Hexagonal PtCuAl6 from first principles

This crystal was built from IrCuAl6 (P-6m2; itself made from IrAl3 by substitution) by replacing Ir by Pt.

The geometry is from r2SCAN (VASP, 500 eV cutoff) under symmetry constraints. Single-point runs followed with LDA (Quantum ESPRESSO). Values from PBEsol (VASP) and the machine-learned potential PET-OMat-S follow a separate relaxation.

Computing times, on virtual CPUs of a shared Intel Xeon server
Method | k-points | One run
r2SCAN (VASP) | 10×10×5 | not given
r2SCAN (GPAW) | 10×10×5 | 2 min on 8 CPUs
PBEsol (VASP) | 10×10×5 | not given
LDA (Quantum ESPRESSO) | 10×10×5 | not given
LAK (VASP) | 10×10×5 | not given
PET-OMat-S | n/a | under 1 s on 1 CPU
One run is the wall time to compute the 8-atom cell from scratch, at fixed geometry with those k-points, plus any analysis of its bands, orbitals and charges, which differs between methods.

A machine-learned potential finds that this structure, once disturbed, distorts and gains at least 92 meV per atom. The density of states is a broadened average over interpolated bands, and can be 20% or more from the value at the Fermi level itself.

Method | Formation energy (eV/atom) | Volume per atom (Å³) | Density of states at E_F (states/eV per atom)
r2SCAN | −0.239 | 15.55 | 0.37
PBEsol | −0.230 | 15.65 | 0.44
PET-OMat-S | −0.250 | 16.16 | n/a
LDA | n/a | n/a | 0.45

It has no band gap in r2SCAN.

At 0 K, PET-OMat-S finds it unstable against strain.

The crystal is hexagonal, P-6m2 (No. 187), with a = 4.338 Å, c = 7.634 Å. Its sites are Al 1c (1/3, 2/3, 0), 1d (1/3, 2/3, 1/2), 2i (2/3, 1/3, 0.332), 2g (0, 0, 0.180); Cu 1b (0, 0, 1/2); Pt 1e (2/3, 1/3, 0).